Relaxed structures: ZnO

One point defect at a time was put into ZnO: Zn vacancy (site 1 of 4); H interstitial. The perfect cell has 32 atoms. Its lattice was held, and the atoms relaxed.

A neutral Zn vacancy (site 1 of 4) in ZnO (R3m), 32-atom cell, spin-polarized, relaxed in r2SCAN:
{"group": "R3m", "cell": {"a": 6.453, "c": 31.421}, "sites": [["O", "3a", 0, 0, 0.0693], ["O", "3a", 0, 0, 0.2273], ["O", "3a", 0, 0, 0.4796], ["O", "3a", 0, 0, 0.6467], ["O", "9b", 0.0001, 0.5001, 0.2296], ["O", "9b", 0.0038, 0.5019, 0.4796], ["O", "9b", 0.1669, 0.3339, 0.3965], ["O", "9b", 0.1811, 0.3623, 0.9778], ["Zn", "3a", 0, 0, 0.1644], ["Zn", "3a", 0, 0, 0.4167], ["Zn", "3a", 0, 0, 0.5836], ["Zn", "9b", 0.1668, 0.3337, 0.5], ["Zn", "9b", 0.1672, 0.3344, 0.3337], ["Zn", "9b", 0.1676, 0.3352, 0.9166], ["Zn", "9b", 0.1681, 0.3361, 0.7493]]}

A neutral Zn vacancy (site 1 of 4) in ZnO (R3m), 32-atom cell, spin-polarized, relaxed in PBEsol:
{"group": "R3m", "cell": {"a": 6.445, "c": 31.412}, "sites": [["O", "3a", 0, 0, 0.3533], ["O", "3a", 0, 0, 0.5206], ["O", "3a", 0, 0, 0.7727], ["O", "3a", 0, 0, 0.9303], ["O", "9b", 0.0007, 0.5004, 0.9371], ["O", "9b", 0.0239, 0.512, 0.3552], ["O", "9b", 0.1667, 0.3334, 0.1038], ["O", "9b", 0.1686, 0.3372, 0.8538], ["Zn", "3a", 0, 0, 0.4163], ["Zn", "3a", 0, 0, 0.5836], ["Zn", "3a", 0, 0, 0.8354], ["Zn", "9b", 0.0003, 0.5002, 0.8332], ["Zn", "9b", 0.0017, 0.5008, 0.416], ["Zn", "9b", 0.0025, 0.5013, 0.5842], ["Zn", "9b", 0.1675, 0.335, 0.3336]]}

A neutral H interstitial in ZnO (R3m), 32-atom cell, relaxed in r2SCAN:
33
Lattice="6.4528 0 0 -3.2264 -5.5883 0 0 -3.7255 -10.4735" pbc="T T T"
O 0.108 -7.332 -9.941
Zn 1.786 -6.364 -9.949
O 4.848 -4.596 -9.89
O 3.333 -7.429 -9.82
O 1.637 -4.491 -9.82
Zn -0.013 -7.402 -7.913
Zn 4.82 -4.611 -7.92
Zn 3.248 -7.442 -7.81
Zn 1.583 -4.558 -7.81
O -0.024 -5.545 -7.271
O 3.205 -5.544 -7.299
O 4.816 -2.752 -7.271
O 1.643 -2.72 -7.204
Zn -0.082 -5.596 -5.304
Zn 3.193 -5.551 -5.339
Zn 4.743 -2.777 -5.304
Zn 1.56 -2.768 -5.242
O 1.553 -4.658 -4.71
O -1.667 -4.632 -4.653
O -0.08 -1.829 -4.71
O 3.157 -1.846 -4.574
Zn 1.536 -4.801 -2.787
Zn -0.212 -1.772 -2.787
Zn -1.679 -4.638 -2.692
Zn 3.144 -1.854 -2.612
O 1.401 -2.86 -2.156
O -0.084 -5.584 -2.016
O 3.164 -5.568 -2.036
O 4.753 -2.785 -2.016
H 0.99 -3.097 -1.301
Zn 3.222 -5.535 -0.065
Zn 0.038 -5.499 -0.048
Zn 4.887 -2.721 -0.048

A neutral H interstitial in ZnO (R3m), 32-atom cell, relaxed in PBEsol:
33
Lattice="6.4448 0 0 -3.2224 -5.5813 0 0 -3.7209 -10.4705" pbc="T T T"
O 0.121 -7.315 -9.958
Zn 1.801 -6.345 -9.923
O 4.843 -4.589 -9.887
O 3.34 -7.423 -9.817
O 1.638 -4.474 -9.817
Zn -0.006 -7.389 -7.923
Zn 4.816 -4.605 -7.919
Zn 3.247 -7.432 -7.808
Zn 1.583 -4.55 -7.808
O -0.022 -5.537 -7.27
O 3.203 -5.536 -7.297
O 4.812 -2.747 -7.27
O 1.649 -2.712 -7.207
Zn -0.083 -5.591 -5.304
Zn 3.187 -5.546 -5.336
Zn 4.734 -2.773 -5.304
Zn 1.559 -2.765 -5.245
O 1.549 -4.652 -4.709
O -1.667 -4.627 -4.653
O -0.081 -1.83 -4.709
O 3.151 -1.845 -4.571
Zn 1.525 -4.796 -2.786
Zn -0.218 -1.778 -2.786
Zn -1.684 -4.637 -2.693
Zn 3.124 -1.861 -2.609
O 1.388 -2.863 -2.15
O -0.094 -5.583 -2.016
O 3.153 -5.565 -2.036
O 4.736 -2.786 -2.016
H 0.995 -3.09 -1.266
Zn 0.043 -5.489 -0.053
Zn 3.217 -5.528 -0.07
Zn 4.886 -2.715 -0.053
